Relaxed structures: Ru2Co3Si5

In Ru2Co3Si5, one Co atom in 12 (14-fold site) was replaced by Ni, Ga or Ir. All runs used one cell of 40 atoms, in which the atoms and the lattice relaxed.

Ru2Co3Si5 (P4/mmm), relaxed in PBEsol:
{"group": "P4/mmm", "cell": {"a": 2.865, "c": 13.653}, "sites": [["Co", "1b", 0, 0, 0.5], ["Co", "2g", 0, 0, 0.0949], ["Ru", "2g", 0, 0, 0.2976], ["Si", "1c", 0.5, 0.5, 0], ["Si", "2h", 0.5, 0.5, 0.1893], ["Si", "2h", 0.5, 0.5, 0.4052]]}

Ni substituting for Co (14-fold site) in Ru2Co3Si5 (P4/mmm), 1 in 12, relaxed in PBEsol:
{"group": "I4mm", "cell": {"a": 5.738, "c": 27.29}, "sites": [["Co", "2a", 0, 0, 0.0477], ["Co", "2a", 0, 0, 0.2502], ["Co", "2a", 0, 0, 0.5472], ["Co", "2a", 0, 0, 0.75], ["Co", "2a", 0, 0, 0.9526], ["Co", "4b", 0, 0.5, 0.0473], ["Co", "4b", 0, 0.5, 0.25], ["Co", "4b", 0, 0.5, 0.4525], ["Ni", "2a", 0, 0, 0.4524], ["Ru", "2a", 0, 0, 0.1489], ["Ru", "2a", 0, 0, 0.3516], ["Ru", "2a", 0, 0, 0.6489], ["Ru", "2a", 0, 0, 0.851], ["Ru", "4b", 0, 0.5, 0.1488], ["Ru", "4b", 0, 0.5, 0.3513], ["Si", "8c", 0.2483, 0.2483, 0.9051], ["Si", "8c", 0.2483, 0.2483, 0.0002], ["Si", "8c", 0.2496, 0.2496, 0.2972], ["Si", "8c", 0.2496, 0.2496, 0.5948], ["Si", "8c", 0.2499, 0.2499, 0.2026]]}

Ga substituting for Co (14-fold site) in Ru2Co3Si5 (P4/mmm), 1 in 12, relaxed in PBEsol:
40
Lattice="-0.0069 5.7919 0.0025 -5.7919 0.0069 0.0025 2.8865 2.8985 13.6183" pbc="T T T"
Si -4.361 1.301 0.065
Si -1.304 4.358 0.065
Si -4.506 4.503 0.115
Co -0.014 2.813 1.299
Co -2.856 2.853 1.253
Co -2.823 5.803 1.302
Co -0.142 5.924 1.352
Si -4.336 1.447 2.6
Si -1.493 1.491 2.631
Si -1.45 4.333 2.6
Si -4.368 4.365 2.596
Ru -2.915 2.912 4.059
Ru -0.012 2.909 4.064
Ru -2.919 5.801 4.067
Ru -0.025 5.807 4.078
Si -4.348 1.45 5.524
Si -1.475 1.472 5.517
Si -1.453 4.345 5.524
Si -4.378 4.375 5.536
Co -2.93 2.927 6.801
Co -0.004 2.86 6.814
Co -2.87 5.793 6.817
Co -0.062 5.844 6.826
Si -1.432 4.352 8.08
Si 1.401 4.381 8.073
Si 1.43 7.214 8.08
Si -1.471 7.253 8.091
Ru -2.929 2.926 9.515
Ru -0.019 2.883 9.567
Ru -2.892 5.808 9.57
Ru -0.001 5.783 9.601
Si -1.478 4.232 11.006
Si 1.439 4.343 11.029
Si 1.55 7.261 11.006
Si -1.592 7.374 11.001
Co 0.061 2.661 12.339
Co -3.004 3.001 12.332
Co -2.671 5.728 12.342
Ga -0.133 5.915 12.351
Si 1.424 4.358 13.6

Ir substituting for Co (14-fold site) in Ru2Co3Si5 (P4/mmm), 1 in 12, relaxed in PBEsol:
{"group": "I4mm", "cell": {"a": 5.752, "c": 27.473}, "sites": [["Co", "2a", 0, 0, 0.0491], ["Co", "2a", 0, 0, 0.2494], ["Co", "2a", 0, 0, 0.5492], ["Co", "2a", 0, 0, 0.7498], ["Co", "2a", 0, 0, 0.9521], ["Co", "4b", 0, 0.5, 0.0481], ["Co", "4b", 0, 0.5, 0.2498], ["Co", "4b", 0, 0.5, 0.4525], ["Ir", "2a", 0, 0, 0.4529], ["Ru", "2a", 0, 0, 0.149], ["Ru", "2a", 0, 0, 0.3498], ["Ru", "2a", 0, 0, 0.6495], ["Ru", "2a", 0, 0, 0.8494], ["Ru", "4b", 0, 0.5, 0.1492], ["Ru", "4b", 0, 0.5, 0.3504], ["Si", "8c", 0.242, 0.242, 0.002], ["Si", "8c", 0.2431, 0.2431, 0.9034], ["Si", "8c", 0.2484, 0.2484, 0.2964], ["Si", "8c", 0.2487, 0.2487, 0.5957], ["Si", "8c", 0.2499, 0.2499, 0.2025]]}
